Gd3ZnC (Pm-3m)

Gd3ZnC was modelled from Gd3AlC (Pm-3m) by replacing Al by Zn.

PBE: plane-wave DFT (VASP), gave the structure
SevenNet-0: machine-learned potential, relaxed for itself

Computing times, on virtual CPUs of a shared server
Method | k-points | One run
PBE (VASP) | 8×8×8 | 5.1 min on 8 CPUs
SevenNet-0 | n/a | under 1 s on 1 CPU
One run is the wall time to compute the 5-atom cell from scratch, at fixed geometry with those k-points, plus any analysis of its bands, orbitals and charges, which differs between methods.

A machine-learned potential finds that this structure, once disturbed, distorts and gains at least 22 meV per atom. The density of states is a broadened average over interpolated bands, and can be 20% or more from the value at the Fermi level itself. The formation energy's elemental references include diamond-cubic C. PBE: Without U the 4f levels lie too near the Fermi level. The spins were started parallel, and another order may lie lower.

Cubic, Pm-3m (No. 221), with a = 4.939 Å
C 1b (1/2, 1/2, 1/2)
Zn 1a (0, 0, 0)
Gd 3c (0, 1/2, 1/2)

At 0 K, SevenNet-0 finds it unstable, with imaginary vibration in a supercell of 40 atoms (down to 58i cm⁻¹).

Property | Method and value
Formation energy (eV/atom) | PBE gives −0.251, SevenNet-0 gives −0.330
Spin moment per atom (μB) | PBE gives 4.49
Volume per atom (Å³) | PBE gives 24.10, SevenNet-0 gives 24.00
Bulk modulus (GPa) | SevenNet-0 gives 76
Density of states at E_F (states/eV per atom) | PBE gives 0.72

It has no band gap in PBE, and the states at the Fermi level are mainly Gd d and Gd f.